Relaxed structures: Si5C3

One point defect at a time was put into Si5C3: C vacancy (site 3 of 3); C-on-Si antisite (next to 3 C); Si vacancy (next to 4 C). The perfect cell has 32 atoms. Its lattice was held, and the atoms relaxed.

Si5C3 (P1), relaxed in r2SCAN (VASP):
32
Lattice="-5.4504 -4.7971 -0.013 -4.4728 1.599 -5.6683 0.9776 -6.3961 -5.6553" pbc="T T T"
C -4.923 -6.396 -10.525
Si -8.523 -7.995 -10.085
C -7.955 -6.396 -9.215
C -2.504 -4.797 -9.202
Si -6.045 -6.396 -8.864
C -5.526 -7.995 -7.871
C -5.526 -4.797 -7.871
Si -3.636 -7.996 -7.714
Si -3.636 -4.798 -7.714
Si -3.636 -1.599 -7.714
Si -8.401 -4.797 -6.353
Si -2.95 -6.396 -6.34
Si -2.95 -3.198 -6.34
Si -6.183 -7.995 -5.973
Si -0.732 -6.396 -5.96
Si -6.183 -4.797 -5.973
Si -6.183 -1.599 -5.973
C -5.901 -6.396 -4.87
C -0.45 -4.797 -4.857
C -5.901 -3.198 -4.87
Si -4.051 -6.396 -4.416
Si -4.051 -3.198 -4.416
Si -4.051 0 -4.416
C -3.482 -4.797 -3.547
C -3.482 -1.599 -3.547
Si -1.572 -4.797 -3.196
Si -7.022 -3.198 -3.209
Si -1.572 -1.599 -3.196
C -6.504 -4.797 -2.216
C -1.054 -3.198 -2.203
Si -4.614 -4.798 -2.058
Si -3.928 -3.198 -0.685

Si5C3 (started in P1), relaxed in PBEsol (VASP) (doubtful: it relaxed to a cell whose proportions differ from the given one's by over 8%):
{"group": "Cm", "cell": {"a": 10.917, "b": 3.168, "c": 5.747, "beta": 99.5}, "sites": [["C", "2a", 0.125, 0, 0.3749], ["C", "2a", 0.3677, 0.5, 0.6112], ["C", "2a", 0.3815, 0, 0.1424], ["Si", "2a", 0.0424, 0, 0.6345], ["Si", "2a", 0.0579, 0.5, 0.2225], ["Si", "2a", 0.1304, 0.5, 0.8832], ["Si", "2a", 0.3047, 0, 0.4347], ["Si", "2a", 0.3403, 0.5, 0.9467]]}

A neutral C vacancy (site 3 of 3) in Si5C3 (P1), 32-atom cell, relaxed in r2SCAN (VASP):
31
Lattice="-5.4504 -4.7971 -0.013 -4.4728 1.599 -5.6683 0.9776 -6.3961 -5.6553" pbc="T T T"
C -4.861 -6.354 -10.42
Si -8.451 -7.934 -10.061
C -7.813 -6.397 -9.259
C -2.44 -4.782 -9.205
Si -6.003 -6.396 -8.824
C -5.46 -7.995 -7.84
C -5.461 -4.83 -7.849
Si -3.55 -7.992 -7.673
Si -3.572 -4.666 -7.704
Si -5.087 -1.611 -7.666
Si -8.456 -5.199 -6.516
Si -3.032 -2.777 -6.517
Si -2.91 -6.307 -6.348
Si -6.201 -7.969 -6.002
Si -0.686 -6.412 -5.958
Si -6.186 -4.807 -5.993
Si -6.187 -1.596 -5.682
C -5.847 -6.376 -4.918
C -0.405 -4.801 -4.912
C -5.887 -3.249 -4.766
Si -3.977 -3.205 -4.458
Si -3.968 0.011 -4.451
Si -3.983 -6.464 -4.405
C -3.421 -4.82 -3.583
C -3.43 -1.596 -3.541
Si -1.507 -4.94 -3.28
Si -1.501 -1.465 -3.263
Si -6.96 -3.192 -3.145
C -6.423 -4.762 -2.191
Si -4.524 -4.938 -2.06
Si -3.877 -3.292 -0.695

A neutral C vacancy (site 3 of 3) in Si5C3 (P1), 32-atom cell, relaxed in PBEsol (VASP) (doubtful: it relaxed to a cell whose proportions differ from the given one's by over 8%):
31
Lattice="-5.4584 -4.7513 -0.0214 -4.488 1.5838 -5.686 0.9704 -6.3351 -5.6646" pbc="T T T"
C -4.886 -6.289 -10.44
Si -8.491 -7.862 -10.081
C -7.851 -6.337 -9.256
C -2.453 -4.741 -9.225
Si -6.027 -6.335 -8.842
C -5.484 -7.919 -7.86
C -5.489 -4.78 -7.866
Si -3.576 -7.916 -7.706
Si -3.601 -4.631 -7.73
Si -5.062 -1.592 -7.702
Si -8.471 -5.148 -6.555
Si -3.037 -2.752 -6.547
Si -2.921 -6.251 -6.348
Si -6.213 -7.9 -6.023
Si -0.683 -6.357 -5.972
Si -6.198 -4.747 -6.013
Si -6.185 -1.579 -5.71
C -5.872 -6.315 -4.939
C -0.412 -4.757 -4.92
C -5.902 -3.221 -4.78
Si -3.991 -3.175 -4.482
Si -3.979 0.013 -4.473
Si -4.016 -6.401 -4.406
C -3.431 -4.769 -3.596
C -3.437 -1.582 -3.561
Si -1.52 -4.888 -3.294
Si -1.516 -1.457 -3.281
Si -6.981 -3.161 -3.163
C -6.445 -4.719 -2.203
Si -4.548 -4.881 -2.08
Si -3.874 -3.257 -0.692

A neutral C-on-Si antisite (next to 3 C) in Si5C3 (P1), 32-atom cell, relaxed in r2SCAN (VASP):
32
Lattice="-5.4504 -4.7971 -0.013 -4.4728 1.599 -5.6683 0.9776 -6.3961 -5.6553" pbc="T T T"
C -4.93 -6.398 -10.529
Si -8.531 -7.994 -10.06
C -7.96 -6.384 -9.169
C -2.499 -4.808 -9.165
Si -6.042 -6.396 -8.856
C -5.542 -4.782 -7.891
Si -3.635 -8.082 -7.752
C -5.549 -8.008 -7.844
Si -3.646 -4.76 -7.66
Si -3.612 -1.602 -7.631
Si -2.969 -6.454 -6.381
Si -8.367 -4.695 -6.363
Si -3.079 -3.199 -6.128
Si -6.244 -7.998 -5.957
Si -0.749 -6.399 -5.961
Si -6.132 -4.77 -5.965
Si -6.125 -1.619 -5.965
C -5.912 -6.398 -4.883
C -0.453 -4.794 -4.861
C -5.641 -3.196 -4.866
C -4.027 -3.196 -4.471
Si -4.065 -6.364 -4.431
Si -4.06 -0.035 -4.424
C -3.543 -4.6 -3.668
C -3.552 -1.795 -3.658
Si -1.586 -4.752 -3.221
Si -6.995 -3.202 -3.194
Si -1.592 -1.638 -3.225
C -6.533 -4.813 -2.226
C -1.027 -3.183 -2.198
Si -4.634 -4.75 -2.14
Si -3.901 -3.246 -0.648

A neutral C-on-Si antisite (next to 3 C) in Si5C3 (P1), 32-atom cell, relaxed in PBEsol (VASP) (doubtful: it relaxed to a cell whose proportions differ from the given one's by over 8%):
32
Lattice="-5.4584 -4.7513 -0.0214 -4.488 1.5838 -5.686 0.9704 -6.3351 -5.6646" pbc="T T T"
C -4.958 -6.339 -10.554
Si -8.57 -7.918 -10.078
C -7.979 -6.316 -9.197
C -2.514 -4.769 -9.181
Si -6.065 -6.336 -8.887
C -5.575 -7.934 -7.865
C -5.574 -4.733 -7.916
Si -3.668 -8.028 -7.789
Si -3.679 -4.708 -7.696
Si -3.638 -1.572 -7.664
Si -2.978 -6.408 -6.387
Si -8.375 -4.611 -6.362
Si -3.084 -3.162 -6.129
Si -6.248 -7.921 -5.983
Si -0.746 -6.339 -5.973
Si -6.123 -4.719 -5.985
Si -6.114 -1.609 -5.985
C -5.933 -6.335 -4.9
C -0.464 -4.749 -4.871
C -5.625 -3.165 -4.875
C -4.036 -3.163 -4.472
Si -4.084 -6.297 -4.437
Si -4.083 -0.041 -4.421
C -3.553 -4.533 -3.697
C -3.566 -1.801 -3.679
Si -1.598 -4.704 -3.237
Si -7.015 -3.172 -3.224
Si -1.61 -1.624 -3.242
C -6.565 -4.771 -2.24
Si -4.671 -4.706 -2.19
C -1.035 -3.149 -2.203
Si -3.888 -3.246 -0.634

A neutral Si vacancy (next to 4 C) in Si5C3 (P1), 32-atom cell, relaxed in r2SCAN (VASP):
31
Lattice="-5.4504 -4.7971 -0.013 -4.4728 1.599 -5.6683 0.9776 -6.3961 -5.6553" pbc="T T T"
C -4.96 -6.481 -10.526
Si -8.579 -8.037 -10.033
C -7.979 -6.406 -9.211
C -2.738 -4.801 -9.229
Si -6.064 -6.468 -8.854
C -5.59 -4.835 -7.937
Si -3.72 -4.884 -7.77
Si -3.756 -8.103 -7.659
Si -3.628 -1.463 -7.716
C -5.535 -7.78 -7.636
Si -3.183 -3.206 -6.383
Si -2.937 -6.451 -6.343
Si -8.331 -4.65 -6.255
Si -6.078 -4.801 -6.069
Si -6.056 -1.592 -6.092
Si -6.255 -7.951 -5.927
Si -0.72 -6.434 -5.94
C -5.254 -3.198 -5.471
C -0.504 -4.763 -4.882
C -5.948 -6.345 -4.85
Si -4.079 -6.418 -4.435
Si -4.11 0.041 -4.374
Si -3.986 -3.175 -4.219
C -3.473 -4.817 -3.526
C -3.51 -1.561 -3.476
Si -1.539 -4.804 -3.21
Si -1.57 -1.514 -3.162
C -1.038 -3.149 -2.289
Si -4.693 -4.755 -2.094
C -6.441 -5.005 -2.024
Si -3.85 -3.304 -0.583

A neutral Si vacancy (next to 4 C) in Si5C3 (P1), 32-atom cell, relaxed in PBEsol (VASP) (doubtful: it relaxed to a cell whose proportions differ from the given one's by over 8%):
31
Lattice="-5.4584 -4.7513 -0.0214 -4.488 1.5838 -5.686 0.9704 -6.3351 -5.6646" pbc="T T T"
C -4.991 -6.424 -10.55
Si -8.62 -7.952 -10.061
C -8.002 -6.343 -9.243
C -2.737 -4.755 -9.249
Si -6.093 -6.42 -8.886
C -5.614 -4.798 -7.969
Si -9.109 -6.165 -7.765
Si -3.743 -4.852 -7.797
Si -3.787 -8.055 -7.674
C -5.571 -7.724 -7.655
Si -2.945 -6.408 -6.359
Si -3.221 -3.166 -6.403
Si -8.336 -4.573 -6.263
Si -6.073 -4.76 -6.098
Si -6.053 -1.576 -6.123
Si -6.285 -7.872 -5.942
Si -0.719 -6.368 -5.941
C -5.217 -3.167 -5.523
C -5.973 -6.278 -4.862
C -0.521 -4.715 -4.884
Si -4.099 -6.357 -4.454
Si -4.133 0.031 -4.385
Si -3.991 -3.145 -4.218
C -3.473 -4.782 -3.538
C -3.52 -1.54 -3.476
Si -1.546 -4.758 -3.216
Si -1.589 -1.483 -3.173
C -1.048 -3.109 -2.302
Si -4.716 -4.709 -2.125
C -6.471 -4.93 -2.038
Si -3.839 -3.307 -0.573
